Crystal record: Li4Zn4SbP3 (P-43m)

This crystal was derived from LiZnP (F-43m) by replacing 25% of the P by Sb in an ordered pattern.

Structure relaxed by PBEsol in the program VASP. Also run on that structure: the hybrid HSE06@PBE (GPAW). Relaxed separately: the machine-learned potential PET-MAD-S 1.6.

Computing times, on virtual CPUs of a shared Intel Xeon server
Method | k-points | One run
PBEsol (VASP) | 4×4×4 | not given
HSE06@PBE (GPAW) | 3×3×3 | 1.8 min on 2 CPUs
PET-MAD-S 1.6 | n/a | under 1 s on 1 CPU
One run is the wall time to compute the 12-atom cell from scratch, at fixed geometry with those k-points, plus any analysis of its bands, orbitals and charges, which differs between methods.

The formation energy's elemental references include orthorhombic P.

Property | PBEsol | HSE06@PBE | PET-MAD-S 1.6
Band gap (eV) | 0.35 | 1.07 | n/a
Formation energy (eV/atom) | −0.463 | n/a | −0.577
Volume per atom (Å³) | 16.58 | n/a | 16.83
Bulk modulus (GPa) | 62 | n/a | 59
Harmonic-mean electron mass (m_e) | 0.124 | n/a | n/a
Harmonic-mean hole mass (m_e) | 0.16 | n/a | n/a
Shear modulus (GPa) | 45 | n/a | 47
Debye temperature from elasticity (K) | 424 | n/a | 432

In PBEsol the gap is direct in this ordered cell; the valence edge is mainly P p and Sb p; the conduction edge is mainly P s and Zn s.

At 0 K, PBEsol finds no imaginary vibration at the zone centre. Its PBEsol energy of mixing from LiZnP and LiZnSb in the F-43m structure is +34 meV/atom.

The crystal is cubic (P-43m). Its primitive cell in POSCAR format:
Li4Zn4SbP3
1.0
5.8377 0 0
0 -5.8377 0
0 0 -5.8377
Li Sb P Zn
4 1 3 4
Direct
0.261 0.739 0.739
0.261 0.261 0.261
0.739 0.739 0.261
0.739 0.261 0.739
0 0 0
0 0.5 0.5
0.5 0 0.5
0.5 0.5 0
0.741 0.259 0.259
0.741 0.741 0.741
0.259 0.259 0.741
0.259 0.741 0.259